Monoclinic Bi5Sb3Se12 from first principles

This crystal was modelled from Sb2Se3 (Pnma) by replacing 62.5% of the Sb by Bi in an ordered pattern.

How was it computed?
VASP relaxed the cell in r2SCAN+D3(BJ), with PBE PAW potentials (Se, Sb, Bi_d), a 450 eV cutoff, Gaussian smearing of 0.02 eV. That geometry also served for the hybrid HSE06@PBE (GPAW).

Computing times, on virtual CPUs of a shared server
Method | k-points | One run
r2SCAN+D3(BJ) (VASP) | 2×5×2 | not given
r2SCAN+D3(BJ) (GPAW) | 2×5×2 | 27 min on 8 CPUs
r2SCAN+rVV10 (VASP) | 2×5×2 | not given
HSE06@PBE (GPAW) | 1×3×1 | 84 s on 6 CPUs
One run is the wall time to compute the 20-atom cell from scratch, at fixed geometry with those k-points, plus any analysis of its bands, orbitals and charges, which differs between methods.

The HSE06@PBE k-mesh misses a band edge, which was reached by a step of 0.17 eV along the r2SCAN+D3(BJ) bands. Spin-orbit coupling is left out of the properties listed below, though the crystal holds Bi.

Where are the atoms?
The crystal is monoclinic (Pm). Its primitive cell in extended XYZ format, in Å:
20
Lattice="-0.0299 0 11.9656 0 -4.0707 0 11.5319 0 -0.0037" pbc="T T T"
Se 1.521 -3.053 11.357
Se 10.049 -1.018 0.659
Se 7.247 -1.018 6.66
Se 4.22 -3.053 5.374
Se 2.228 -1.018 2.552
Se 9.205 -3.053 9.389
Se 8.047 -3.053 3.428
Se 3.532 -1.018 8.51
Se 0.544 -3.053 7.487
Se 10.832 -1.018 4.483
Se 6.358 -1.018 10.474
Se 5.162 -3.053 1.556
Sb 0.504 -3.053 1.783
Sb 5.308 -3.053 7.758
Sb 9.521 -3.053 5.699
Bi 11.038 -1.018 10.112
Bi 6.188 -1.018 4.175
Bi 3.856 -1.018 0.176
Bi 7.743 -3.053 11.794
Bi 1.916 -1.018 6.192

What does the calculation predict?
Band gap (eV): r2SCAN+D3(BJ) gives 1.10, HSE06@PBE gives 1.39
Formation energy (eV/atom): r2SCAN+D3(BJ) gives −0.371
Volume per atom (Å³): r2SCAN+D3(BJ) gives 28.09
Harmonic-mean electron mass (m_e): r2SCAN+D3(BJ) gives 0.368

In r2SCAN+D3(BJ) the gap is indirect; the valence edge is mainly Se p. The tight-binding model GFN1-xTB disagrees on the volume per atom, giving 24.43 Å³. PBE+D3(BJ) in the program VASP disagrees on the harmonic-mean electron mass, giving 0.220 m_e.

What is known of its stability?
At 0 K, the machine-learned potential MACE-MPA-0+D3(BJ) finds no imaginary vibration in a supercell of 80 atoms.